Monoclinic AlB5P5As from first principles

The starting structure is that of BP (F-43m), with 1/6 of the B replaced by Al and 1/6 of the P replaced by As in one ordered arrangement.

Method
We optimised the atoms and lattice with plane-wave r2SCAN in our DFT code, keeping the symmetry. We then ran the hybrid HSE06 (VASP) on the result. For comparison we relaxed it with PBEsol (our DFT code).

Computing times, on virtual CPUs of a shared AMD EPYC server
Method | k-points | One run
r2SCAN (our DFT code) | 6×10×4 | 72 s on 1 CPU
PBEsol (our DFT code) | 6×10×4 | 59 s on 1 CPU
r2SCAN+SOC (our DFT code) | 6×10×4 | 1.8 min on 2 CPUs
rMS-RPBEl (VASP) | 6×10×4 | not given
HSE06 (VASP) | 6×10×4 | not given
HISS (our DFT code) | 6×10×4 | 1.8 min on 4 CPUs
One run is the wall time to compute the 12-atom cell from scratch, at fixed geometry with those k-points, plus any analysis of its bands, orbitals and charges, which differs between methods. HSE06 (VASP) takes its exact exchange from every second k-point along each axis.

The formation energy's elemental references include orthorhombic P. The hardness isn't simulated, but is estimated as 0.151 times the shear modulus, by Teter's empirical rule. In tests on known covalent crystals, that was typically within 20% of the measured hardness, and at times 50% off. It leaves out the hardening of real samples by alloying, dopants and other defects.

Structure
The crystal is monoclinic (Pm). Its primitive cell in POSCAR format:
AlB5P5As
1.0
0 5.8397 -0.0009
-3.3232 0 0
0 0.0321 8.2638
B Al P As
5 1 5 1
Direct
0.9934 0 0.9991
0.5058 0.5 0.0224
0.1581 0.5 0.3157
0.8419 0.5 0.6678
0.6726 0 0.3339
0.3261 0 0.6555
0.9755 0 0.7581
0.8334 0.5 0.4193
0.673 0 0.0959
0.3304 0 0.3815
0.1602 0.5 0.0766
0.5295 0.5 0.7742

Properties
Band gap (eV): r2SCAN gives 0.14, HSE06 gives 0.57, PBEsol gives 0.00
Formation energy (eV/atom): r2SCAN gives −0.265, PBEsol gives −0.210
Volume per atom (Å³): r2SCAN gives 13.36, PBEsol gives 13.16
Bulk modulus (GPa): PBEsol gives 137
Vickers hardness estimate (GPa): PBEsol gives 14.6

The hybrid HISS in our DFT code disagrees on the band gap, giving 0.81 eV.

Stability
At 0 K, r2SCAN finds no imaginary vibration at the zone centre.